Pd3Se4 (Fd-3m)

Pd3Se4 was modelled from Ni3Se4 (Fd-3m) by replacing Ni by Mn, then replacing Mn by Pd.

How was it computed?
r2SCAN: meta-GGA DFT (our DFT code), gave the structure
HSE06: hybrid DFT (our DFT code), relaxed for itself
PBEsol: plane-wave DFT (our DFT code), relaxed for itself
PET-OMat-S: machine-learned potential, relaxed for itself

Computing times, on virtual CPUs of a shared AMD EPYC server
Method | k-points | One run
r2SCAN (our DFT code) | 5×5×5 | 63 s on 1 CPU
PBEsol (our DFT code) | 5×5×5 | 31 s on 1 CPU
MS2 (VASP) | 5×5×5 | not given
HSE06 (our DFT code) | 5×5×5 | 68 s on 8 CPUs
HSE12s (our DFT code) | 5×5×5 | 84 s on 8 CPUs
PET-OMat-S | n/a | under 1 s on 1 CPU
PBEsol+DMFT (w2dynamics) | 6×6×6 | not given
One run is the wall time to compute the 14-atom cell from scratch, at fixed geometry with those k-points, plus any analysis of its bands, orbitals and charges, which differs between methods. DMFT's k-points and times are for primitive cells, which can have fewer atoms, and one run covers its bands and all the iterations of its loop.

HSE06 tends to make a metal's bands too wide and its moments too large, so a GGA is often nearer to measurement. The density of states is a broadened average over interpolated bands, and can be 20% or more from the value at the Fermi level itself.

Where are the atoms?
The crystal is cubic, Fd-3m (No. 227, origin choice 1), with a = 10.547 Å. Its sites are Pd 8a (0, 0, 0), 16d (0.1250, 0.1250, 0.6250); Se 32e (0.1148, 0.1148, 0.3852).

What is known of its stability?
At 0 K, PBEsol finds no imaginary vibration at the zone centre.

What does the calculation predict?
Property | r2SCAN | HSE06 | PBEsol | PET-OMat-S
Formation energy (eV/atom) | −0.330 | −0.348 | −0.310 | −0.302
Volume per atom (Å³) | 20.95 | 20.66 | 20.39 | 21.39
Bulk modulus (GPa) | 97 | 97 | 103 | 84
Density of states within 0.4 eV of E_F (states/eV per atom) | 0.50 | 0.34 | 0.51 | n/a
Shear modulus (GPa) | 16 | n/a | 15 | 19
Debye temperature from elasticity (K) | 183 | n/a | 178 | 199
Highest phonon at Γ (cm⁻¹) | n/a | 249 | 244 | 222

It has no band gap in r2SCAN, and the states at the Fermi level are mainly Se p and Pd d. It has none in HSE06 or HSE12s either. Dynamical mean-field theory (PBEsol+DMFT in w2dynamics; U = 5.1 eV and J = 0.7 eV on Pd d; a static U of 3 eV on Se p) describes the paramagnet at 600 K. Such results depend on U and J, and some true Mott insulators stay metals. The paramagnet is a Fermi liquid. It has a mass enhancement of 1.1 and no large unscreened d moment.